Relaxed structures from a DFT study of Y on Si's site in Si3N4 (P31c)

They can include metastable forms and reference structures, such as a clean host or a free molecule. Learned potentials proposed many of the starting structures, and made any amorphous part.

A periodic cell (N48Si35Y, charge -1), relaxed in DD-RSH-CAM:
84
Lattice="3.8763 -6.7139 5.6197 -7.7525 0 5.6197 -3.8763 -6.7139 -5.6197" pbc="T T T"
N -3.845 -6.765 -3.972
N -2.68 -8.913 -2.582
N -6.346 -6.691 -2.576
N -2.539 -4.622 -2.59
N -5.058 -9.331 -1.304
N -1.018 -6.365 -1.255
N -1.148 -2.635 -1.268
Si -3.617 -8.368 -1.18
N -3.9 -6.649 -1.218
N -8.799 -6.377 -1.247
Si -5.528 -6.102 -1.151
Si -2.55 -5.573 -1.15
N -5.674 -4.38 -1.143
Y -1.322 -10.123 -0.094
Si -6.176 -9.584 0.001
Si -7.976 -7.25 0.014
Si -0.165 -7.185 0.01
Si -5.237 -3.242 0.049
Si -2.309 -2.878 0.008
N -2.849 -8.673 0.249
N -6.331 -6.746 0.23
N -2.693 -4.557 0.226
N -1.064 -7.016 1.51
N -1.686 -2.309 1.534
N -5.591 -9.017 1.552
Si -2.615 -7.795 1.637
N -8.772 -7.028 1.556
N -5.02 -4.047 1.561
Si -1.624 -0.564 1.647
Si 0.322 -11.772 1.728
Si -10.291 -7.877 1.658
Si -5.519 -7.279 1.666
N -3.918 -6.655 1.704
Si -3.575 -4.985 1.663
N -1.131 -10.989 1.851
N -0.048 -4.528 2.429
N -3.874 -11.181 2.519
N -7.723 -4.476 2.502
Si 1.527 -3.902 2.674
Si -4.104 -12.856 2.835
Si -5.218 -10.154 2.816
Si -7.974 -6.151 2.834
Si -0.247 -6.22 2.801
Si -6.17 -3.814 2.807
Si -1.351 -3.454 2.797
Si -9.061 -3.438 2.805
Si -2.313 -10.537 2.915
N -6.5 -11.316 3.023
N -2.666 -8.827 3.035
N 1.309 -6.952 3.005
N -2.631 -4.595 3.037
N -6.551 -2.138 3.025
N -6.33 -6.667 3.052
N 2.222 -4.715 3.938
N -4.962 -9.375 4.35
Si 2.218 -6.316 4.326
N -5.532 -4.374 4.311
N -1.032 -6.4 4.356
Si -6.485 -12.305 4.455
Si -3.54 -8.4 4.458
N -3.872 -6.701 4.479
Si -5.492 -6.1 4.466
Si -2.559 -5.578 4.462
Si -7.42 -1.732 4.464
N -7.514 -8.735 5.193
N -0.005 -8.943 5.337
N -3.858 -2.205 5.288
Si -6.136 -9.573 5.604
Si -0.228 -7.259 5.637
Si -5.186 -3.249 5.568
N -6.681 -11.251 5.822
N 1.432 -6.757 5.816
N -2.674 -4.556 5.838
N -6.472 -2.123 5.831
N -2.608 -8.769 5.854
N -6.301 -6.574 5.899
N -5.477 -9.049 7.121
N -5.028 -4.06 7.062
Si -5.513 -7.313 7.24
N -1.03 -6.995 7.172
Si -2.567 -7.803 7.283
N -3.892 -6.692 7.295
Si -3.585 -4.988 7.267
N -3.873 -6.777 10.071

A periodic cell (N48Si35Y, net moment 1 μB), relaxed in DD-RSH-CAM:
84
Lattice="3.8763 -6.7139 5.6197 -7.7525 0 5.6197 -3.8763 -6.7139 -5.6197" pbc="T T T"
N -3.852 -6.756 -3.974
N -2.666 -8.912 -2.577
N -6.349 -6.692 -2.58
N -2.567 -4.611 -2.591
N -5.055 -9.339 -1.293
N -1.048 -6.352 -1.26
N -1.15 -2.633 -1.252
Si -3.615 -8.377 -1.177
N -3.913 -6.662 -1.214
N -8.804 -6.38 -1.249
Si -5.54 -6.109 -1.155
Si -2.591 -5.562 -1.155
N -5.656 -4.385 -1.175
Y -1.195 -10.025 -0.153
Si -6.181 -9.592 0.003
Si -7.988 -7.259 0.013
Si -0.254 -7.088 0.049
Si -5.236 -3.257 0.04
Si -2.315 -2.878 0.02
N -2.784 -8.659 0.231
N -6.344 -6.75 0.225
N -2.702 -4.56 0.23
N -5.582 -9.024 1.548
N -1.086 -6.991 1.54
N -1.69 -2.313 1.545
Si -2.631 -7.8 1.643
Si -5.527 -7.288 1.65
N -8.783 -7.026 1.555
N -5.034 -4.062 1.559
Si 0.305 -11.762 1.719
Si -10.3 -7.875 1.659
N -3.928 -6.663 1.699
Si -3.584 -4.99 1.664
Si -1.629 -0.572 1.651
N -1.145 -10.958 1.775
N -0.061 -4.528 2.432
N -3.878 -11.192 2.509
N -7.731 -4.485 2.514
Si 1.51 -3.906 2.69
Si -4.105 -12.864 2.832
Si -5.212 -10.163 2.805
Si -7.982 -6.157 2.826
Si -0.254 -6.206 2.833
Si -6.178 -3.819 2.809
Si -9.059 -3.452 2.842
Si -1.366 -3.456 2.805
Si -2.313 -10.546 2.882
N -6.518 -11.301 3.026
N -2.66 -8.835 3.024
N 1.314 -6.922 3.005
N -6.342 -6.685 3.039
N -2.642 -4.602 3.043
N -6.556 -2.144 3.033
N 2.174 -4.688 3.997
N -4.929 -9.396 4.347
N -5.55 -4.396 4.321
Si -6.482 -12.305 4.445
N -1.039 -6.405 4.37
Si 2.211 -6.299 4.357
Si -5.479 -6.117 4.415
Si -3.514 -8.408 4.45
N -3.873 -6.715 4.477
Si -2.562 -5.581 4.468
Si -7.423 -1.727 4.472
N -7.338 -8.582 5.223
N -0.009 -8.951 5.34
N -3.871 -2.221 5.306
Si -6.019 -9.601 5.638
Si -0.233 -7.271 5.647
Si -5.2 -3.266 5.58
N -6.677 -11.219 5.81
N 1.426 -6.779 5.821
N -2.684 -4.563 5.842
N -6.479 -2.128 5.838
N -2.606 -8.781 5.854
N -6.316 -6.656 5.866
N -5.059 -4.111 7.066
N -5.44 -9.061 7.153
N -1.036 -7.005 7.178
Si -2.563 -7.819 7.285
Si -5.496 -7.338 7.281
N -3.893 -6.704 7.293
Si -3.588 -5 7.264
N -3.878 -6.765 10.075

A periodic cell (N48Si35Y, charge +3, net moment 2 μB), relaxed in DD-RSH-CAM:
84
Lattice="3.8763 -6.7139 5.6197 -7.7525 0 5.6197 -3.8763 -6.7139 -5.6197" pbc="T T T"
N -3.845 -6.691 -4.008
N -2.618 -8.838 -2.653
N -6.311 -6.706 -2.574
N -2.646 -4.543 -2.626
N -1.727 -11.261 -1.421
Si -3.516 -8.314 -1.318
N -8.761 -6.382 -1.254
N -1.024 -6.287 -1.308
N -4.87 -9.413 -1.211
N -3.865 -6.666 -1.197
Si -5.506 -6.126 -1.153
Si -2.587 -5.506 -1.206
N -5.582 -4.398 -1.17
N -1.128 -2.619 -1.245
N -1.137 -8.702 -0.193
Si -6.161 -9.57 0.005
Si -7.952 -7.27 0.002
Si -0.295 -6.992 0.037
Si -2.268 -2.884 0.03
N -2.408 -8.649 0.116
Si -5.187 -3.27 0.062
Y -3.154 -11.032 0.23
N -6.292 -6.788 0.21
N -2.662 -4.56 0.221
N -5.441 -9.044 1.52
N -8.752 -7.001 1.518
N -1.654 -2.281 1.548
Si 0.229 -11.67 1.629
N -1.276 -10.933 1.611
Si -10.282 -7.805 1.589
Si -5.47 -7.29 1.634
N -1.028 -6.917 1.569
N -3.847 -6.699 1.649
N -5.003 -4.087 1.571
Si -1.593 -0.542 1.642
Si -2.516 -7.754 1.726
Si -3.534 -4.986 1.655
N -3.827 -11.191 2.517
N -7.733 -4.46 2.482
N 0.044 -4.466 2.451
Si -5.208 -10.18 2.81
Si -7.945 -6.139 2.768
Si -0.159 -6.128 2.838
Si -6.161 -3.821 2.816
Si 1.636 -3.835 2.758
Si -1.289 -3.441 2.782
Si -4.073 -12.91 2.856
Si -2.208 -10.538 2.922
Si -9.073 -3.452 2.878
N -6.478 -11.321 3.009
N -2.615 -8.836 3.029
N 1.406 -6.835 2.975
N -6.315 -6.702 3.002
N -2.575 -4.583 3.029
N -6.529 -2.141 3.013
N -4.934 -9.363 4.342
Si 2.299 -6.214 4.324
N -5.559 -4.418 4.343
Si -6.444 -12.319 4.423
N -3.848 -6.694 4.447
N -0.943 -6.312 4.399
Si -5.494 -6.147 4.415
Si -7.394 -1.722 4.447
Si -3.475 -8.37 4.453
Si -2.534 -5.555 4.453
N 0.035 -8.96 5.337
N -3.834 -2.235 5.294
Si -0.209 -7.31 5.64
Si -5.191 -3.272 5.591
Si -5.661 -9.882 5.74
N -6.553 -11.266 5.809
N -2.57 -8.788 5.836
N -6.36 -6.871 5.76
N 1.421 -6.671 5.82
N -2.582 -4.556 5.849
N -6.443 -2.099 5.809
N -4.994 -4.096 7.097
N -5.462 -9.064 7.162
Si -5.493 -7.324 7.215
N -1.004 -6.992 7.164
N -3.876 -6.708 7.232
Si -3.542 -5.009 7.243
Si -2.541 -7.816 7.275
N -3.84 -6.75 10.044

A periodic cell (N48Si35Y, charge +3, net moment 2 μB), relaxed in HSE06:
84
Lattice="3.8763 -6.7139 5.6197 -7.7525 0 5.6197 -3.8763 -6.7139 -5.6197" pbc="T T T"
N -3.847 -6.687 -4.003
N -2.604 -8.831 -2.647
N -6.314 -6.716 -2.568
N -2.659 -4.535 -2.621
N -1.717 -11.247 -1.408
Si -3.511 -8.315 -1.315
N -8.765 -6.378 -1.255
N -1.023 -6.288 -1.313
N -4.865 -9.415 -1.213
N -3.864 -6.669 -1.188
Si -5.508 -6.128 -1.15
Si -2.585 -5.507 -1.205
N -5.582 -4.401 -1.174
N -1.126 -2.621 -1.247
N -1.118 -8.719 -0.199
Si -6.159 -9.567 -0.002
Si -7.955 -7.27 -0.003
Si -0.296 -7.018 0.027
Si -2.266 -2.886 0.026
N -2.393 -8.663 0.117
Si -5.189 -3.273 0.059
Y -3.183 -11.036 0.223
N -6.296 -6.782 0.216
N -2.651 -4.564 0.226
N -5.436 -9.044 1.514
N -8.753 -7.001 1.513
N -1.654 -2.279 1.546
Si 0.221 -11.663 1.627
N -1.288 -10.93 1.593
Si -10.283 -7.803 1.59
Si -5.469 -7.292 1.637
N -1.024 -6.921 1.568
N -5.002 -4.091 1.569
Si -1.595 -0.54 1.644
Si -2.51 -7.758 1.731
N -3.844 -6.703 1.651
Si -3.53 -4.988 1.656
N 0.052 -4.463 2.44
N -3.831 -11.191 2.514
N -7.734 -4.46 2.465
Si -5.213 -10.176 2.809
Si -7.945 -6.142 2.764
Si -0.156 -6.126 2.835
Si -6.161 -3.822 2.813
Si 1.645 -3.828 2.763
Si -1.285 -3.439 2.778
Si -4.075 -12.911 2.855
Si -2.209 -10.539 2.917
Si -9.076 -3.453 2.875
N -6.487 -11.311 3.016
N -2.607 -8.836 3.036
N 1.406 -6.838 2.986
N -6.319 -6.716 3.007
N -2.578 -4.575 3.033
N -6.519 -2.139 3.02
N -4.944 -9.35 4.337
Si 2.3 -6.207 4.334
N -5.563 -4.423 4.342
Si -6.447 -12.313 4.427
N -3.846 -6.691 4.449
N -0.943 -6.309 4.397
Si -5.496 -6.151 4.418
Si -7.394 -1.722 4.449
Si -3.476 -8.369 4.456
Si -2.533 -5.553 4.454
N 0.034 -8.963 5.322
N -3.836 -2.236 5.275
Si -0.211 -7.313 5.635
Si -5.194 -3.274 5.588
Si -5.672 -9.872 5.739
N -6.557 -11.263 5.813
N -2.578 -8.795 5.842
N -6.359 -6.876 5.762
N 1.417 -6.665 5.825
N -6.45 -2.105 5.815
N -2.567 -4.556 5.855
N -4.99 -4.096 7.096
N -5.465 -9.058 7.166
Si -5.493 -7.32 7.219
N -1.005 -6.992 7.16
N -3.874 -6.706 7.236
Si -3.537 -5.007 7.245
Si -2.541 -7.817 7.278
N -3.839 -6.749 10.05
